Relaxed structures: NaO3

In NaO3, every O atom was replaced by S or Se. Each began in the structure of NaO3, and the atoms and the lattice relaxed within its symmetry.

NaO3 (Imm2), relaxed in HSE06:
{"group": "Imm2", "cell": {"a": 3.089, "b": 5.402, "c": 6.137}, "sites": [["Na", "2a", 0, 0, 0.0154], ["O", "2a", 0, 0, 0.4922], ["O", "4d", 0, 0.2024, 0.3715]]}

NaS3 (Imm2), unstable to distortion according to a learned potential, relaxed in PBEsol:
{"group": "Imm2", "cell": {"a": 3.478, "b": 6.858, "c": 7.509}, "sites": [["Na", "2a", 0, 0, 0.0391], ["S", "2a", 0, 0, 0.5073], ["S", "4d", 0, 0.2373, 0.3521]]}

NaS3 (Imm2), unstable to distortion according to a learned potential, relaxed in HSE06:
{"group": "Imm2", "cell": {"a": 3.551, "b": 6.918, "c": 7.701}, "sites": [["Na", "2a", 0, 0, 0.038], ["S", "2a", 0, 0, 0.5039], ["S", "4d", 0, 0.2335, 0.3543]]}

NaSe3 (Imm2), unstable to distortion according to a learned potential, relaxed in PBEsol:
{"group": "Imm2", "cell": {"a": 3.502, "b": 7.338, "c": 7.728}, "sites": [["Na", "2a", 0, 0, 0.0438], ["Se", "2a", 0, 0, 0.5249], ["Se", "4d", 0, 0.2497, 0.3409]]}

NaSe3 (Imm2), unstable to distortion according to a learned potential, relaxed in HSE06:
{"group": "Imm2", "cell": {"a": 3.74, "b": 7.393, "c": 7.962}, "sites": [["Na", "2a", 0, 0, 0.0404], ["Se", "2a", 0, 0, 0.5177], ["Se", "4d", 0, 0.2461, 0.3463]]}
